Relaxed structures: CaCu2ZrSn2

Films of CaCu2ZrSn2 with (11-20) faces were cut to different thicknesses. Each has the bulk's composition, and bare surfaces. Indices refer to the conventional cell of the ordered crystal (R3m). On the cubic axes of the simpler crystal in which Ca and Zr aren't told apart, (11-20) is of the type {110}. The in-plane lattice was held at the bulk's, and all atoms relaxed.

The (11-20) surface of CaCu2ZrSn2 (R3m), 4.5 Å film, relaxed in PBE (VASP):
12
Lattice="7.9608 -0.0004 0 -2.5199 7.3376 0 0 0 15.2395" pbc="T T F"
Ca 1.457 1.773 6.202
Cu 6.635 0.892 6.387
Sn -1.291 3.817 6.544
Sn 1.529 7.228 6.493
Cu 1.362 4.62 6.634
Zr 4.012 5.517 6.951
Zr 5.272 1.848 8.288
Cu 2.622 0.951 8.605
Sn -0.031 0.148 8.696
Sn 2.789 3.559 8.746
Cu 5.375 4.561 8.853
Ca 0.197 5.442 9.037

The (11-20) surface of CaCu2ZrSn2 (R3m), 6.7 Å film, relaxed in PBE (VASP):
18
Lattice="7.9608 -0.0004 0 -2.5199 7.3376 0 0 0 17.479" pbc="T T F"
Ca 1.415 1.73 6.272
Sn 6.562 3.652 6.416
Cu 1.356 4.671 6.429
Sn 1.64 7.334 6.384
Cu 6.594 0.929 6.595
Zr 4.019 5.523 6.719
Sn 0.023 0.045 8.74
Cu 2.747 0.967 8.74
Zr 5.319 1.822 8.74
Sn 2.764 3.649 8.74
Cu 5.395 4.538 8.74
Ca 0.128 5.501 8.74
Zr 4.019 5.523 10.76
Cu 6.594 0.929 10.884
Cu 1.356 4.671 11.05
Sn 6.562 3.652 11.063
Sn 1.64 7.334 11.095
Ca 1.415 1.73 11.207

The (11-20) surface of CaCu2ZrSn2 (R3m), 9.0 Å film, relaxed in PBE (VASP):
24
Lattice="7.9608 -0.0004 0 -2.5199 7.3376 0 0 0 19.7185" pbc="T T F"
Ca 1.395 1.745 6.263
Sn 6.508 3.703 6.411
Sn 1.633 7.294 6.405
Cu 1.331 4.66 6.471
Cu 6.557 0.938 6.574
Zr 4.039 5.5 6.753
Cu 2.785 0.947 8.643
Sn 0.012 0.006 8.68
Zr 5.333 1.859 8.708
Sn 2.801 3.672 8.723
Cu 5.376 4.562 8.847
Ca 0.115 5.468 8.763
Cu 6.635 0.893 10.872
Sn 4.061 0.003 10.996
Ca 1.375 1.799 10.955
Sn -1.248 3.675 11.038
Zr 4.073 5.527 11.011
Cu 1.525 4.616 11.075
Zr 5.299 1.831 12.965
Cu 5.297 4.607 13.144
Cu 2.591 0.991 13.248
Sn 7.767 0.034 13.307
Sn 2.893 3.625 13.313
Ca 0.135 5.413 13.456
